Computed properties of PbCd2S3 (Imm2)

This crystal was derived from PbCd2Te3 (Imm2; itself made from CdTe by substitution) by replacing Te by S.

We optimised the atoms and lattice with plane-wave PBEsol in GPAW, keeping the symmetry. We then ran the hybrid HSE06 (VASP) on the result. For comparison we relaxed it with the machine-learned potential SevenNet-l3i5.

Computing times, on virtual CPUs of a shared server
Method | k-points | One run
PBEsol (GPAW) | 6×6×6 | 4.1 min on 2 CPUs
HSE06 (VASP) | 3×3×3 | not given
SevenNet-l3i5 | n/a | under 1 s on 1 CPU
One run is the wall time to compute the 6-atom cell from scratch, at fixed geometry with those k-points, plus any analysis of its bands, orbitals and charges, which differs between methods.

The HSE06 k-mesh misses a band edge, which was reached by a step of 0.46 eV along the PBEsol bands. Spin-orbit coupling is left out of the properties listed below, though the crystal holds Pb. The formation energy's elemental references include the S8 molecule.

Property | Method and value
Band gap (eV) | PBEsol gives 1.69, HSE06 gives 2.47
Formation energy (eV/atom) | PBEsol gives −0.509, SevenNet-l3i5 gives −0.538
Volume per atom (Å³) | PBEsol gives 27.54, SevenNet-l3i5 gives 29.19
Harmonic-mean electron mass (m_e) | PBEsol gives 0.623

In PBEsol the gap is indirect; the valence edge is mainly S p; the conduction edge is mainly Pb p and S p.

At 0 K, SevenNet-l3i5 finds almost no stiffness against one strain.

The crystal is orthorhombic, Imm2 (No. 44), with a = 4.184 Å, b = 13.123 Å, c = 6.018 Å. Its sites are Cd 4d (0, 0.3290, 0.002); S 4d (0, 0.1822, 0.269), 2b (0, 1/2, 0.202); Pb 2a (0, 0, 0.006). Cd has 4 S at 2.51 to 2.55 Å; Pb has 4 S at 2.78 to 2.87 Å.